Crystal record: WMnZn (Ama2)

This crystal was built from TaMnZn (Ama2; itself made from ScMn2 by substitution) by replacing Ta by W.

PBE: plane-wave DFT (VASP), gave the structure
PET-OMat-S: machine-learned potential, relaxed for itself
r2SCAN: meta-GGA DFT (our DFT code), relaxed for itself

Computing times, on virtual CPUs of a shared Intel Xeon (Granite Rapids) server
Method | k-points | One run
PBE (VASP) | 4×7×7 | not given
r2SCAN (our DFT code) | 4×7×7 | 2 min on 1 CPU
PET-OMat-S | n/a | under 1 s on 1 CPU
One run is the wall time to compute the 12-atom cell from scratch, at fixed geometry with those k-points, plus any analysis of its bands, orbitals and charges, which differs between methods.

The density of states is a broadened average over interpolated bands, and can be 20% or more from the value at the Fermi level itself. The properties listed below are for a state with no moment on Mn. The formation energy's elemental references include antiferromagnetic fcc Mn.

The crystal is orthorhombic (Ama2). Its primitive cell in extended XYZ format, in Å:
12
Lattice="7.8174 0 0 0 4.1768 2.4468 0 -4.1768 2.4468" pbc="T T T"
Mn 5.863 -0.888 3.573
Mn 1.954 2.668 2.37
Mn 1.954 0.888 3.573
Mn 5.863 -2.668 2.37
Zn 0 0 4.858
Zn 3.909 0 4.858
Zn 5.863 -0.585 1.208
Zn 1.954 0.585 1.208
W 7.327 1.383 2.559
W 3.418 -1.383 2.559
W 0.491 -1.383 2.559
W 4.399 1.383 2.559

Method | Formation energy (eV/atom) | Volume per atom (Å³) | Bulk modulus (GPa) | Density of states within 0.4 eV of E_F (states/eV per atom)
PBE | 0.189 | 13.32 | n/a | 0.96
PET-OMat-S | 0.164 | 13.39 | 188 | n/a
r2SCAN | 0.316 | 12.95 | n/a | 0.85

It has no band gap in PBE, and the states at the Fermi level are mainly Mn d and W d.

At 0 K, PET-OMat-S finds no imaginary vibration in a supercell of 48 atoms. In PBE it is unstable against its elements.